Relaxed structures: TeO2

Biaxial strain was applied to TeO2 in the (001) plane. Positive strain is tensile. The atoms and the rest of the lattice relaxed, so that the only stress is the imposed one.

TeO2 (Pbca), -1.5% biaxial strain in the (001) plane, relaxed in HSE06+D3 (VASP):
{"group": "Pbca", "cell": {"a": 5.385, "b": 5.506, "c": 12.498}, "sites": [["O", "8c", 0.1354, 0.172, 0.9728], ["O", "8c", 0.2156, 0.0831, 0.6616], ["Te", "8c", 0.0222, 0.1214, 0.1142]]}

TeO2 (Pbca), -1.5% biaxial strain in the (001) plane, relaxed in rev-vdW-DF2 (VASP):
{"group": "Pbca", "cell": {"a": 5.318, "b": 5.633, "c": 11.993}, "sites": [["O", "8c", 0.1451, 0.1692, 0.9698], ["O", "8c", 0.2095, 0.0713, 0.6722], ["Te", "8c", 0.0151, 0.1314, 0.1198]]}

TeO2 (Pbca), -1.5% biaxial strain in the (001) plane, relaxed in r2SCAN+D3(BJ) (VASP):
{"group": "Pbca", "cell": {"a": 5.262, "b": 5.532, "c": 12.335}, "sites": [["O", "8c", 0.139, 0.1728, 0.9728], ["O", "8c", 0.208, 0.0755, 0.6645], ["Te", "8c", 0.0161, 0.1254, 0.1165]]}

TeO2 (Pbca), -3% biaxial strain in the (001) plane, relaxed in HSE06+D3 (VASP):
{"group": "Pbca", "cell": {"a": 5.303, "b": 5.422, "c": 12.662}, "sites": [["O", "8c", 0.1327, 0.1773, 0.9737], ["O", "8c", 0.2092, 0.0768, 0.6601], ["Te", "8c", 0.0181, 0.123, 0.1133]]}

TeO2 (Pbca), -3% biaxial strain in the (001) plane, relaxed in rev-vdW-DF2 (VASP):
{"group": "Pbca", "cell": {"a": 5.237, "b": 5.548, "c": 12.207}, "sites": [["O", "8c", 0.142, 0.1746, 0.9709], ["O", "8c", 0.2009, 0.0642, 0.6695], ["Te", "8c", 0.0114, 0.133, 0.1185]]}

TeO2 (Pbca), -3% biaxial strain in the (001) plane, relaxed in r2SCAN+D3(BJ) (VASP):
{"group": "Pbca", "cell": {"a": 5.182, "b": 5.448, "c": 12.512}, "sites": [["O", "8c", 0.1363, 0.1778, 0.9736], ["O", "8c", 0.2004, 0.0685, 0.6625], ["Te", "8c", 0.0121, 0.127, 0.1155]]}

TeO2 (Pbca), -4.5% biaxial strain in the (001) plane, relaxed in HSE06+D3 (VASP):
{"group": "Pbca", "cell": {"a": 5.221, "b": 5.339, "c": 12.828}, "sites": [["O", "8c", 0.1301, 0.1824, 0.9745], ["O", "8c", 0.2021, 0.0701, 0.6586], ["Te", "8c", 0.014, 0.1242, 0.1124]]}

TeO2 (Pbca), -4.5% biaxial strain in the (001) plane, relaxed in rev-vdW-DF2 (VASP):
{"group": "Pbca", "cell": {"a": 5.156, "b": 5.462, "c": 12.416}, "sites": [["O", "8c", 0.1389, 0.1797, 0.9719], ["O", "8c", 0.1919, 0.0568, 0.667], ["Te", "8c", 0.0076, 0.1338, 0.1173]]}

TeO2 (Pbca), -4.5% biaxial strain in the (001) plane, relaxed in r2SCAN+D3(BJ) (VASP):
{"group": "Pbca", "cell": {"a": 5.102, "b": 5.364, "c": 12.679}, "sites": [["O", "8c", 0.1341, 0.1822, 0.9744], ["O", "8c", 0.1922, 0.061, 0.6607], ["Te", "8c", 0.008, 0.1283, 0.1146]]}

TeO2 (Pbca), -4.5% biaxial strain in the (001) plane, other dimensions held, relaxed in HSE06+D3 (VASP):
{"group": "Pbca", "cell": {"a": 5.221, "b": 5.339, "c": 12.337}, "sites": [["O", "8c", 0.1305, 0.1822, 0.973], ["O", "8c", 0.2047, 0.0698, 0.6641], ["Te", "8c", 0.0122, 0.1263, 0.1162]]}

TeO2 (Pbca), -4.5% biaxial strain in the (001) plane, other dimensions held, relaxed in rev-vdW-DF2 (VASP):
{"group": "Pbca", "cell": {"a": 5.156, "b": 5.462, "c": 11.777}, "sites": [["O", "8c", 0.1382, 0.1797, 0.9691], ["O", "8c", 0.1969, 0.0564, 0.6735], ["Te", "8c", 0.0033, 0.1376, 0.1222]]}

TeO2 (Pbca), -4.5% biaxial strain in the (001) plane, other dimensions held, relaxed in r2SCAN+D3(BJ) (VASP):
{"group": "Pbca", "cell": {"a": 5.102, "b": 5.364, "c": 12.155}, "sites": [["O", "8c", 0.1339, 0.1823, 0.9725], ["O", "8c", 0.1951, 0.0603, 0.6659], ["Te", "8c", 0.0056, 0.1312, 0.1185]]}
